Computed properties of TaBiV2O10 (P4)

TaBiV2O10 was derived from TaNbV2O10 (P4; itself made from NbVO5 by substitution) by replacing Nb by Bi.

PBEsol: plane-wave DFT (VASP), gave the structure
HSEsol: hybrid DFT (VASP), at the PBEsol geometry
SevenNet-l3i5: machine-learned potential, relaxed for itself

Computing times, on virtual CPUs of a shared server
Method | k-points | One run
PBEsol (VASP) | 4×4×6 | 5.6 min on 1 CPU
HSEsol (VASP) | 2×2×4 | 6.5 min on 12 CPUs
SevenNet-l3i5 | n/a | under 1 s on 1 CPU
One run is the wall time to compute the 14-atom cell from scratch, at fixed geometry with those k-points, plus any analysis of its bands, orbitals and charges, which differs between methods.

Spin-orbit coupling is left out of the properties listed below, though the crystal holds Bi.

The crystal is tetragonal (P4). Its primitive cell in POSCAR format:
TaBiV2O10
1.0
6.7918 0 0
0 0 -6.7918
0 4.0351 0
O V Bi Ta
10 2 1 1
Direct
0.306 0.9482 0.2533
0.4535 0.2107 0.7304
0.5 0.5 0.2387
0.5465 0.7893 0.7304
0.694 0.0518 0.2533
0.7893 0.4535 0.7304
0.9482 0.694 0.2533
0 0 0.7638
0.0518 0.306 0.2533
0.2107 0.5465 0.7304
0.5 0 0.5078
0 0.5 0.5078
0 0 0.2616
0.5 0.5 0.7855

Ta has 6 O at 1.83 to 2.21 Å; V has 4 O at 1.71 to 1.72 Å; Bi has 6 O at 2.01 to 2.11 Å.

At 0 K, SevenNet-l3i5 finds a vibration that is very soft or unstable.

Band gap (eV): PBEsol gives 0.44, HSEsol gives 1.50
Formation energy (eV/atom): PBEsol gives −2.077
Volume per atom (Å³): PBEsol gives 13.30, SevenNet-l3i5 gives 14.59
Bulk modulus (GPa): SevenNet-l3i5 gives 29
Harmonic-mean electron mass (m_e): PBEsol gives 1.121

In PBEsol the gap is indirect; the valence edge is mainly O p; the conduction edge is mainly O p, Bi s and V d. Local-orbital PBE in the program CP2K disagrees on the band gap, giving 0.02 eV.